Relaxed structures: InAl3Sb4

In InAl3Sb4, every Sb atom was replaced by As or Bi. Each began in the structure of InAl3Sb4, and the atoms and the lattice relaxed within its symmetry.

InAl3Sb4 (P3m1), relaxed in PBEsol (VASP):
{"group": "P3m1", "cell": {"a": 4.409, "c": 14.527}, "sites": [["Al", "1a", 0, 0, 0.2501], ["Al", "1c", "2/3", "1/3", 0.0051], ["Al", "1c", "2/3", "1/3", 0.4945], ["In", "1a", 0, 0, 0.752], ["Sb", "1a", 0, 0, 0.4347], ["Sb", "1a", 0, 0, 0.9458], ["Sb", "1c", "2/3", "1/3", 0.1898], ["Sb", "1c", "2/3", "1/3", 0.6781]]}

InAl3Sb4 (P3m1), relaxed in PBEsol+SOC (our DFT code):
{"group": "P3m1", "cell": {"a": 4.402, "c": 14.506}, "sites": [["Al", "1a", 0, 0, 0.2501], ["Al", "1c", "2/3", "1/3", 0.0052], ["Al", "1c", "2/3", "1/3", 0.4943], ["In", "1a", 0, 0, 0.7521], ["Sb", "1a", 0, 0, 0.4347], ["Sb", "1a", 0, 0, 0.946], ["Sb", "1c", "2/3", "1/3", 0.1899], ["Sb", "1c", "2/3", "1/3", 0.6779]]}

InAl3Sb4 (P3m1), relaxed in HISS (our DFT code):
{"group": "P3m1", "cell": {"a": 4.392, "c": 14.507}, "sites": [["Al", "1a", 0, 0, 0.2502], ["Al", "1c", "2/3", "1/3", 0.0052], ["Al", "1c", "2/3", "1/3", 0.4947], ["In", "1a", 0, 0, 0.7519], ["Sb", "1a", 0, 0, 0.4347], ["Sb", "1a", 0, 0, 0.9455], ["Sb", "1c", "2/3", "1/3", 0.1898], ["Sb", "1c", "2/3", "1/3", 0.6782]]}

InAl3Sb4 (P3m1), relaxed in rev-vdW-DF2 (CP2K):
{"group": "P3m1", "cell": {"a": 4.455, "c": 14.729}, "sites": [["Al", "1a", 0, 0, 0.2503], ["Al", "1c", "2/3", "1/3", 0.0059], ["Al", "1c", "2/3", "1/3", 0.494], ["In", "1a", 0, 0, 0.7522], ["Sb", "1a", 0, 0, 0.4343], ["Sb", "1a", 0, 0, 0.9467], ["Sb", "1c", "2/3", "1/3", 0.19], ["Sb", "1c", "2/3", "1/3", 0.6769]]}

InAl3As4 (P3m1), relaxed in PBEsol (VASP):
{"group": "P3m1", "cell": {"a": 4.077, "c": 13.426}, "sites": [["Al", "1a", 0, 0, 0.2501], ["Al", "1c", "2/3", "1/3", 0.0066], ["Al", "1c", "2/3", "1/3", 0.4929], ["As", "1a", 0, 0, 0.4341], ["As", "1a", 0, 0, 0.9481], ["As", "1c", "2/3", "1/3", 0.1907], ["As", "1c", "2/3", "1/3", 0.6756], ["In", "1a", 0, 0, 0.7522]]}

InAl3As4 (P3m1), relaxed in PBEsol+SOC (our DFT code):
{"group": "P3m1", "cell": {"a": 4.072, "c": 13.411}, "sites": [["Al", "1a", 0, 0, 0.2501], ["Al", "1c", "2/3", "1/3", 0.0066], ["Al", "1c", "2/3", "1/3", 0.4928], ["As", "1a", 0, 0, 0.4341], ["As", "1a", 0, 0, 0.9482], ["As", "1c", "2/3", "1/3", 0.1907], ["As", "1c", "2/3", "1/3", 0.6756], ["In", "1a", 0, 0, 0.7522]]}

InAl3As4 (P3m1), relaxed in HISS (our DFT code):
{"group": "P3m1", "cell": {"a": 4.061, "c": 13.384}, "sites": [["Al", "1a", 0, 0, 0.2502], ["Al", "1c", "2/3", "1/3", 0.0066], ["Al", "1c", "2/3", "1/3", 0.4932], ["As", "1a", 0, 0, 0.4341], ["As", "1a", 0, 0, 0.9477], ["As", "1c", "2/3", "1/3", 0.1906], ["As", "1c", "2/3", "1/3", 0.676], ["In", "1a", 0, 0, 0.7519]]}

InAl3As4 (P3m1), relaxed in rev-vdW-DF2 (CP2K):
{"group": "P3m1", "cell": {"a": 4.118, "c": 13.605}, "sites": [["Al", "1a", 0, 0, 0.2503], ["Al", "1c", "2/3", "1/3", 0.0072], ["Al", "1c", "2/3", "1/3", 0.4925], ["As", "1a", 0, 0, 0.4336], ["As", "1a", 0, 0, 0.949], ["As", "1c", "2/3", "1/3", 0.1907], ["As", "1c", "2/3", "1/3", 0.6745], ["In", "1a", 0, 0, 0.7524]]}

InAl3Bi4 (P3m1), relaxed in PBEsol+SOC (our DFT code):
{"group": "P3m1", "cell": {"a": 4.553, "c": 14.966}, "sites": [["Al", "1a", 0, 0, 0.2493], ["Al", "1c", "2/3", "1/3", 0.0056], ["Al", "1c", "2/3", "1/3", 0.4932], ["Bi", "1a", 0, 0, 0.4344], ["Bi", "1a", 0, 0, 0.9471], ["Bi", "1c", "2/3", "1/3", 0.1904], ["Bi", "1c", "2/3", "1/3", 0.6774], ["In", "1a", 0, 0, 0.7528]]}

InAl3Bi4 (P3m1), relaxed in r2SCAN (our DFT code):
{"group": "P3m1", "cell": {"a": 4.555, "c": 15.045}, "sites": [["Al", "1a", 0, 0, 0.2502], ["Al", "1c", "2/3", "1/3", 0.0055], ["Al", "1c", "2/3", "1/3", 0.4943], ["Bi", "1a", 0, 0, 0.4345], ["Bi", "1a", 0, 0, 0.9461], ["Bi", "1c", "2/3", "1/3", 0.1898], ["Bi", "1c", "2/3", "1/3", 0.6776], ["In", "1a", 0, 0, 0.7522]]}

InAl3Bi4 (P3m1), relaxed in rev-vdW-DF2 (CP2K):
{"group": "P3m1", "cell": {"a": 4.605, "c": 15.2}, "sites": [["Al", "1a", 0, 0, 0.2496], ["Al", "1c", "2/3", "1/3", 0.0062], ["Al", "1c", "2/3", "1/3", 0.4932], ["Bi", "1a", 0, 0, 0.4339], ["Bi", "1a", 0, 0, 0.9472], ["Bi", "1c", "2/3", "1/3", 0.1904], ["Bi", "1c", "2/3", "1/3", 0.6768], ["In", "1a", 0, 0, 0.753]]}

InAl3Bi4 (P3m1), held on the lattice of InAl3Sb4, relaxed in PBEsol (VASP):
{"group": "P3m1", "cell": {"a": 4.409, "c": 14.527}, "sites": [["Al", "1a", 0, 0, 0.2496], ["Al", "1c", "2/3", "1/3", 0.0053], ["Al", "1c", "2/3", "1/3", 0.4933], ["Bi", "1a", 0, 0, 0.4344], ["Bi", "1a", 0, 0, 0.9471], ["Bi", "1c", "2/3", "1/3", 0.19], ["Bi", "1c", "2/3", "1/3", 0.6769], ["In", "1a", 0, 0, 0.7536]]}

InAl3Bi4 (P3m1), held on the lattice of InAl3Sb4, relaxed in PBEsol+SOC (our DFT code):
{"group": "P3m1", "cell": {"a": 4.402, "c": 14.506}, "sites": [["Al", "1a", 0, 0, 0.2492], ["Al", "1c", "2/3", "1/3", 0.0057], ["Al", "1c", "2/3", "1/3", 0.4926], ["Bi", "1a", 0, 0, 0.4341], ["Bi", "1a", 0, 0, 0.9478], ["Bi", "1c", "2/3", "1/3", 0.1904], ["Bi", "1c", "2/3", "1/3", 0.6763], ["In", "1a", 0, 0, 0.7542]]}

InAl3Bi4 (P3m1), held on the lattice of InAl3Sb4, relaxed in r2SCAN (our DFT code):
{"group": "P3m1", "cell": {"a": 4.418, "c": 14.582}, "sites": [["Al", "1a", 0, 0, 0.25], ["Al", "1c", "2/3", "1/3", 0.0055], ["Al", "1c", "2/3", "1/3", 0.4936], ["Bi", "1a", 0, 0, 0.4343], ["Bi", "1a", 0, 0, 0.9468], ["Bi", "1c", "2/3", "1/3", 0.1899], ["Bi", "1c", "2/3", "1/3", 0.6767], ["In", "1a", 0, 0, 0.7533]]}

InAl3Bi4 (P3m1), held on the lattice of InAl3Sb4, relaxed in HSE06 (our DFT code):
{"group": "P3m1", "cell": {"a": 4.412, "c": 14.564}, "sites": [["Al", "1a", 0, 0, 0.2502], ["Al", "1c", "2/3", "1/3", 0.0053], ["Al", "1c", "2/3", "1/3", 0.4943], ["Bi", "1a", 0, 0, 0.4346], ["Bi", "1a", 0, 0, 0.9461], ["Bi", "1c", "2/3", "1/3", 0.1901], ["Bi", "1c", "2/3", "1/3", 0.6775], ["In", "1a", 0, 0, 0.7521]]}

InAl3Bi4 (P3m1), held on the lattice of InAl3Sb4, relaxed in HISS (our DFT code):
{"group": "P3m1", "cell": {"a": 4.392, "c": 14.506}, "sites": [["Al", "1a", 0, 0, 0.2502], ["Al", "1c", "2/3", "1/3", 0.0051], ["Al", "1c", "2/3", "1/3", 0.4946], ["Bi", "1a", 0, 0, 0.4347], ["Bi", "1a", 0, 0, 0.9457], ["Bi", "1c", "2/3", "1/3", 0.1899], ["Bi", "1c", "2/3", "1/3", 0.6779], ["In", "1a", 0, 0, 0.752]]}

InAl3Bi4 (P3m1), held on the lattice of InAl3Sb4, relaxed in rev-vdW-DF2 (CP2K):
{"group": "P3m1", "cell": {"a": 4.455, "c": 14.728}, "sites": [["Al", "1a", 0, 0, 0.2498], ["Al", "1c", "2/3", "1/3", 0.006], ["Al", "1c", "2/3", "1/3", 0.4931], ["Bi", "1a", 0, 0, 0.4339], ["Bi", "1a", 0, 0, 0.9474], ["Bi", "1c", "2/3", "1/3", 0.1901], ["Bi", "1c", "2/3", "1/3", 0.6761], ["In", "1a", 0, 0, 0.7538]]}
